Relaxed structures: Ba2NiF6

In Ba2NiF6, a fraction x of the Ba atoms was replaced by Sr. Every composition used one cell of 9 atoms with 2 of these sites, and the atoms and the lattice relaxed.

Ba2NiF6 (P-3m1), spin-polarized, relaxed in PBEsol (our DFT code):
{"group": "P-3m1", "cell": {"a": 5.692, "c": 4.486}, "sites": [["Ba", "2d", "1/3", "2/3", 0.2654], ["F", "6i", 0.1722, 0.3444, 0.7666], ["Ni", "1a", 0, 0, 0]]}

Ba2NiF6 (P-3m1), spin-polarized, relaxed in r2SCAN (our DFT code):
{"group": "P-3m1", "cell": {"a": 5.735, "c": 4.518}, "sites": [["Ba", "2d", "1/3", "2/3", 0.2677], ["F", "6i", 0.1713, 0.3427, 0.7669], ["Ni", "1a", 0, 0, 0]]}

Ba2NiF6 (P-3m1), spin-polarized, relaxed in WC (GPAW):
{"group": "P-3m1", "cell": {"a": 5.702, "c": 4.502}, "sites": [["Ba", "2d", "1/3", "2/3", 0.2656], ["F", "6i", 0.172, 0.3441, 0.7663], ["Ni", "1a", 0, 0, 0]]}

Ba2NiF6 (P-3m1), spin-polarized, relaxed in SCAN+rVV10 (VASP):
{"group": "P-3m1", "cell": {"a": 5.697, "c": 4.481}, "sites": [["Ba", "2d", "1/3", "2/3", 0.2686], ["F", "6i", 0.1716, 0.3432, 0.7653], ["Ni", "1a", 0, 0, 0]]}

Ba2NiF6 (P-3m1), spin-polarized, relaxed in LDA+U (SIESTA):
{"group": "P-3m1", "cell": {"a": 5.63, "c": 4.42}, "sites": [["Ba", "2d", "1/3", "2/3", 0.2665], ["F", "6i", 0.1724, 0.3447, 0.7654], ["Ni", "1a", 0, 0, 0]]}

BaSrNiF6 (P3m1), spin-polarized, unstable to distortion according to a learned potential, relaxed in PBEsol (our DFT code):
{"group": "P3m1", "cell": {"a": 5.637, "c": 4.334}, "sites": [["Ba", "1c", "2/3", "1/3", 0.7346], ["F", "3d", 0.1776, 0.3552, 0.7655], ["F", "3d", 0.3428, 0.1714, 0.2382], ["Ni", "1a", 0, 0, 0.9941], ["Sr", "1b", "1/3", "2/3", 0.2603]]}

BaSrNiF6 (P3m1), spin-polarized, unstable to distortion according to a learned potential, relaxed in r2SCAN (our DFT code):
{"group": "P3m1", "cell": {"a": 5.671, "c": 4.36}, "sites": [["Ba", "1c", "2/3", "1/3", 0.7334], ["F", "3d", 0.177, 0.354, 0.7648], ["F", "3d", 0.3411, 0.1706, 0.238], ["Ni", "1a", 0, 0, 0.9936], ["Sr", "1b", "1/3", "2/3", 0.2645]]}

BaSrNiF6 (P3m1), spin-polarized, unstable to distortion according to a learned potential, relaxed in WC (GPAW):
{"group": "P3m1", "cell": {"a": 5.645, "c": 4.345}, "sites": [["Ba", "1c", "2/3", "1/3", 0.7345], ["F", "3d", 0.1777, 0.3554, 0.7654], ["F", "3d", 0.3425, 0.1712, 0.2384], ["Ni", "1a", 0, 0, 0.994], ["Sr", "1b", "1/3", "2/3", 0.2602]]}

BaSrNiF6 (P3m1), spin-polarized, unstable to distortion according to a learned potential, relaxed in SCAN+rVV10 (VASP):
{"group": "P3m1", "cell": {"a": 5.634, "c": 4.332}, "sites": [["Ba", "1c", "2/3", "1/3", 0.7335], ["F", "3d", 0.1772, 0.3545, 0.7631], ["F", "3d", 0.3414, 0.1707, 0.2392], ["Ni", "1a", 0, 0, 0.9931], ["Sr", "1b", "1/3", "2/3", 0.2664]]}

BaSrNiF6 (P3m1), spin-polarized, unstable to distortion according to a learned potential, relaxed in LDA+U (SIESTA):
{"group": "P3m1", "cell": {"a": 5.567, "c": 4.273}, "sites": [["Ba", "1c", "2/3", "1/3", 0.7351], ["F", "3d", 0.1781, 0.3561, 0.7633], ["F", "3d", 0.3425, 0.1712, 0.2397], ["Ni", "1a", 0, 0, 0.9925], ["Sr", "1b", "1/3", "2/3", 0.2634]]}

Sr2NiF6 (P-3m1), spin-polarized, unstable to distortion according to a learned potential, relaxed in PBEsol (our DFT code):
{"group": "P-3m1", "cell": {"a": 5.572, "c": 4.159}, "sites": [["F", "6i", 0.1773, 0.3547, 0.7602], ["Ni", "1a", 0, 0, 0], ["Sr", "2d", "1/3", "2/3", 0.2625]]}

Sr2NiF6 (P-3m1), spin-polarized, unstable to distortion according to a learned potential, relaxed in r2SCAN (our DFT code):
{"group": "P-3m1", "cell": {"a": 5.592, "c": 4.183}, "sites": [["F", "6i", 0.1768, 0.3535, 0.7597], ["Ni", "1a", 0, 0, 0], ["Sr", "2d", "1/3", "2/3", 0.2644]]}

Sr2NiF6 (P-3m1), spin-polarized, unstable to distortion according to a learned potential, relaxed in SCAN+rVV10 (VASP):
{"group": "P-3m1", "cell": {"a": 5.554, "c": 4.17}, "sites": [["F", "6i", 0.1769, 0.3537, 0.7584], ["Ni", "1a", 0, 0, 0], ["Sr", "2d", "1/3", "2/3", 0.2646]]}

Sr2NiF6 (P-3m1), spin-polarized, unstable to distortion according to a learned potential, relaxed in LDA+U (SIESTA):
{"group": "P-3m1", "cell": {"a": 5.491, "c": 4.109}, "sites": [["F", "6i", 0.1775, 0.3549, 0.7581], ["Ni", "1a", 0, 0, 0], ["Sr", "2d", "1/3", "2/3", 0.2627]]}
